Relaxed structures: MoAlGe

In MoAlGe, a fraction x of the Al atoms was replaced by Si. Every composition used one cell of 12 atoms with 4 of these sites, and the atoms and the lattice relaxed.

MoAlGe (Fmm2), relaxed in r2SCAN:
{"group": "Fmm2", "cell": {"a": 4.615, "b": 4.616, "c": 8.458}, "sites": [["Al", "4a", 0, 0, 0.3331], ["Ge", "4a", 0, 0, 0.6609], ["Mo", "4a", 0, 0, 0.0061]]}

MoAlGe (Fmm2), relaxed in PBEsol:
{"group": "Fmm2", "cell": {"a": 4.596, "b": 4.598, "c": 8.447}, "sites": [["Al", "4a", 0, 0, 0.3333], ["Ge", "4a", 0, 0, 0.6605], ["Mo", "4a", 0, 0, 0.0062]]}

MoAlGe (Fmm2), relaxed in r2SCAN+rVV10:
{"group": "Fmm2", "cell": {"a": 4.604, "b": 4.606, "c": 8.443}, "sites": [["Al", "4a", 0, 0, 0.3329], ["Ge", "4a", 0, 0, 0.6611], ["Mo", "4a", 0, 0, 0.006]]}

Mo4Al3SiGe4 (Imm2), relaxed in PBEsol:
{"group": "Imm2", "cell": {"a": 4.597, "b": 9.197, "c": 8.308}, "sites": [["Al", "2b", 0, 0.5, 0.3352], ["Al", "4d", 0, 0.2458, 0.832], ["Ge", "2a", 0, 0, 0.665], ["Ge", "2b", 0, 0.5, 0.6632], ["Ge", "4d", 0, 0.2514, 0.1613], ["Mo", "2a", 0, 0, 0.0111], ["Mo", "2b", 0, 0.5, 0.9971], ["Mo", "4d", 0, 0.245, 0.502], ["Si", "2a", 0, 0, 0.338]]}

Mo4Al3SiGe4 (Imm2), relaxed in r2SCAN+rVV10:
{"group": "Imm2", "cell": {"a": 4.607, "b": 9.216, "c": 8.303}, "sites": [["Al", "2b", 0, 0.5, 0.665], ["Al", "4d", 0, 0.2456, 0.1682], ["Ge", "2a", 0, 0, 0.3342], ["Ge", "2b", 0, 0.5, 0.3367], ["Ge", "4d", 0, 0.2517, 0.8385], ["Mo", "2a", 0, 0, 0.9891], ["Mo", "2b", 0, 0.5, 0.003], ["Mo", "4d", 0, 0.2448, 0.4982], ["Si", "2a", 0, 0, 0.6623]]}

Mo2AlSiGe2 (Amm2), relaxed in r2SCAN:
{"group": "Amm2", "cell": {"a": 4.616, "b": 4.621, "c": 8.195}, "sites": [["Al", "2b", 0.5, 0, 0.1689], ["Ge", "2a", 0, 0, 0.3332], ["Ge", "2b", 0.5, 0, 0.8394], ["Mo", "2a", 0, 0, 0.9978], ["Mo", "2b", 0.5, 0, 0.501], ["Si", "2a", 0, 0, 0.6597]]}

Mo2AlSiGe2 (Amm2), relaxed in PBEsol:
{"group": "Amm2", "cell": {"a": 4.594, "b": 4.598, "c": 8.188}, "sites": [["Al", "2b", 0.5, 0, 0.1689], ["Ge", "2a", 0, 0, 0.3334], ["Ge", "2b", 0.5, 0, 0.8392], ["Mo", "2a", 0, 0, 0.9978], ["Mo", "2b", 0.5, 0, 0.5008], ["Si", "2a", 0, 0, 0.6599]]}

Mo2AlSiGe2 (Amm2), relaxed in r2SCAN+rVV10:
{"group": "Amm2", "cell": {"a": 4.605, "b": 4.61, "c": 8.181}, "sites": [["Al", "2b", 0.5, 0, 0.1689], ["Ge", "2a", 0, 0, 0.3332], ["Ge", "2b", 0.5, 0, 0.8392], ["Mo", "2a", 0, 0, 0.9978], ["Mo", "2b", 0.5, 0, 0.5009], ["Si", "2a", 0, 0, 0.66]]}

Mo4AlSi3Ge4 (Imm2), relaxed in PBEsol:
{"group": "Imm2", "cell": {"a": 4.589, "b": 9.18, "c": 8.098}, "sites": [["Al", "2b", 0, 0.5, 0.8328], ["Ge", "2a", 0, 0, 0.1646], ["Ge", "2b", 0, 0.5, 0.1613], ["Ge", "4d", 0, 0.2504, 0.6659], ["Mo", "2a", 0, 0, 0.5037], ["Mo", "2b", 0, 0.5, 0.492], ["Mo", "4d", 0, 0.2459, 0.9994], ["Si", "2a", 0, 0, 0.8366], ["Si", "4d", 0, 0.2472, 0.3392]]}

Mo4AlSi3Ge4 (Imm2), relaxed in r2SCAN+rVV10:
{"group": "Imm2", "cell": {"a": 4.6, "b": 9.203, "c": 8.091}, "sites": [["Al", "2b", 0, 0.5, 0.8328], ["Ge", "2a", 0, 0, 0.1646], ["Ge", "2b", 0, 0.5, 0.1611], ["Ge", "4d", 0, 0.2507, 0.6659], ["Mo", "2a", 0, 0, 0.5037], ["Mo", "2b", 0, 0.5, 0.4919], ["Mo", "4d", 0, 0.246, 0.9994], ["Si", "2a", 0, 0, 0.8367], ["Si", "4d", 0, 0.2468, 0.3393]]}

MoSiGe (I4mm), relaxed in r2SCAN:
{"group": "I4mm", "cell": {"a": 3.261, "c": 8.009}, "sites": [["Ge", "2a", 0, 0, 0.3355], ["Mo", "2a", 0, 0, 0.0035], ["Si", "2a", 0, 0, 0.661]]}

MoSiGe (I4mm), relaxed in r2SCAN+rVV10:
{"group": "I4mm", "cell": {"a": 3.253, "c": 7.994}, "sites": [["Ge", "2a", 0, 0, 0.3355], ["Mo", "2a", 0, 0, 0.0033], ["Si", "2a", 0, 0, 0.6612]]}
